Relaxed structures: La

In pure La, a fraction x of the La atoms was replaced by Li. Every composition used one cell of 4 atoms, and the atoms and the lattice relaxed.

La (Fm-3m), relaxed in PBEsol (VASP):
{"group": "Fm-3m", "cell": {"a": 5.135}, "sites": [["La", "4a", 0, 0, 0]]}

La (Fm-3m), relaxed in PBE (Quantum ESPRESSO):
{"group": "Fm-3m", "cell": {"a": 5.302}, "sites": [["La", "4a", 0, 0, 0]]}

La (Fm-3m), relaxed in r2SCAN (VASP):
{"group": "Fm-3m", "cell": {"a": 5.301}, "sites": [["La", "4a", 0, 0, 0]]}

La (Fm-3m), relaxed in AM05 (SIESTA):
{"group": "Fm-3m", "cell": {"a": 5.197}, "sites": [["La", "4a", 0, 0, 0]]}

LiLa3 (Pm-3m), unstable to distortion according to a learned potential, relaxed in PBEsol (VASP):
{"group": "Pm-3m", "cell": {"a": 4.996}, "sites": [["La", "3c", 0, 0.5, 0.5], ["Li", "1a", 0, 0, 0]]}

LiLa3 (Pm-3m), unstable to distortion according to a learned potential, relaxed in PBE (Quantum ESPRESSO):
{"group": "Pm-3m", "cell": {"a": 5.125}, "sites": [["La", "3c", 0, 0.5, 0.5], ["Li", "1a", 0, 0, 0]]}

LiLa3 (Pm-3m), unstable to distortion according to a learned potential, relaxed in AM05 (SIESTA):
{"group": "Pm-3m", "cell": {"a": 5.048}, "sites": [["La", "3c", 0, 0.5, 0.5], ["Li", "1a", 0, 0, 0]]}

LiLa (P4/mmm), relaxed in PBEsol (VASP):
{"group": "P4/mmm", "cell": {"a": 3.594, "c": 4.298}, "sites": [["La", "1d", 0.5, 0.5, 0.5], ["Li", "1a", 0, 0, 0]]}

LiLa (P4/mmm), relaxed in PBE (Quantum ESPRESSO):
{"group": "P4/mmm", "cell": {"a": 3.767, "c": 4.142}, "sites": [["La", "1d", 0.5, 0.5, 0.5], ["Li", "1a", 0, 0, 0]]}

Li3La (Pm-3m), unstable to distortion according to a learned potential, relaxed in PBE (Quantum ESPRESSO):
{"group": "Pm-3m", "cell": {"a": 4.778}, "sites": [["La", "1b", 0.5, 0.5, 0.5], ["Li", "3d", 0, 0, 0.5]]}

Li3La (Pm-3m), unstable to distortion according to a learned potential, relaxed in AM05 (SIESTA):
{"group": "Pm-3m", "cell": {"a": 4.747}, "sites": [["La", "1b", 0.5, 0.5, 0.5], ["Li", "3d", 0, 0, 0.5]]}

Li (Fm-3m), relaxed in AM05 (SIESTA):
{"group": "Fm-3m", "cell": {"a": 4.319}, "sites": [["Li", "4a", 0, 0, 0]]}
